Magnetic moments of Ti11Cr2In3 (Pmm2)

The starting structure is that of Ti13Pb3 (Pmm2), with the Ti on one of its sites replaced by Cr, and Pb replaced by In.

VASP relaxed the atoms and the lattice in PBE, with PBE PAW potentials (Ti_pv, Cr_pv, In_d), a 520 eV cutoff, Gaussian smearing of 0.1 eV and 6×4×3 k-points along the computed cell's own vectors. The spins are collinear and spin–orbit coupling is left out, so no moment has an orbital part. An atom's moment is the part within a sphere round it, so the atoms' moments needn't add up to the cell's. In a test, such moments on V to Ni lay typically 0.2 to 0.4 μB from measured ordered moments. In a test, a search of spin orders like the one below ended with antiparallel spins for three in four known antiferromagnets, and with parallel ones for seven in eight ferromagnets.

Computing times, on virtual CPUs of a shared Intel Xeon server
Method | k-points | Work | Runs | Total CPU time
PBE (VASP) | 6×4×3 | 1 cell of 16 atoms, relaxed | 8 | 7 h
A total includes any relaxation, mostly from another method's geometry, and further runs for band edges, spin states, other properties or references, whose cells and meshes can differ.

A machine-learned potential finds that the relaxed structure, once disturbed, distorts and gains about 17 meV per atom or more. The PBE formation energy is against the pure elements, each relaxed by the same method, and has no fitted corrections. In a test on known compounds, such values lay typically 0.05 eV per atom from measured enthalpies, and over 0.18 in one case of ten. It doesn't show whether the crystal is stable against other compounds.

The crystal is orthorhombic, Pmm2 (No. 25), with a = 4.699 Å, b = 6.064 Å, c = 9.796 Å. These and the sites are of the conventional cell, and the computed one has 16 atoms.

Element | Site | Position | Spin moment in PBE (μB)
Ti | 1d | 1/2, 1/2, 0.3291 | −0.24
Ti | 1c | 1/2, 0, 0.8744 | −0.70
Ti | 2h | 1/2, 0.2533, 0.5877 | 0.08
Ti | 1a | 0, 0, 0.1395 | −0.31
Ti | 1b | 0, 1/2, 0.6554 | 0.28
Ti | 2g | 0, 0.2594, 0.4025 | −0.06
Ti | 2g | 0, 0.2591, 0.9192 | −0.46
Ti | 1b | 0, 1/2, 0.1592 | −0.41
Cr | 2h | 1/2, 0.2560, 0.0915 | 2.04
In | 1a | 0, 0, 0.6679 | 0.01
In | 1c | 1/2, 0, 0.3308 | −0.02
In | 1d | 1/2, 1/2, 0.8417 | −0.02

Property | Method and value
Net spin moment of the 16-atom cell | PBE gives 1.48 μB
Formation energy | PBE gives 0.015 eV/atom
Volume | PBE gives 17.45 Å³ per atom

In PBE the state given has antiparallel spins that don't cancel, and no gap or one of under 0.1 eV. Its spins started with sizes of 3 μB on Cr. The crystal was first relaxed from a start with parallel spins, and one other pattern of signs was then tried at that geometry. The first state is the one given. The other had antiparallel spins that cancel, and lay 52 meV per atom of Cr above it. An order that wasn't tried may lie lower. The relaxation kept the symmetry of the atoms and their starting spins. Any distortions of under 0.02 Å were then averaged out.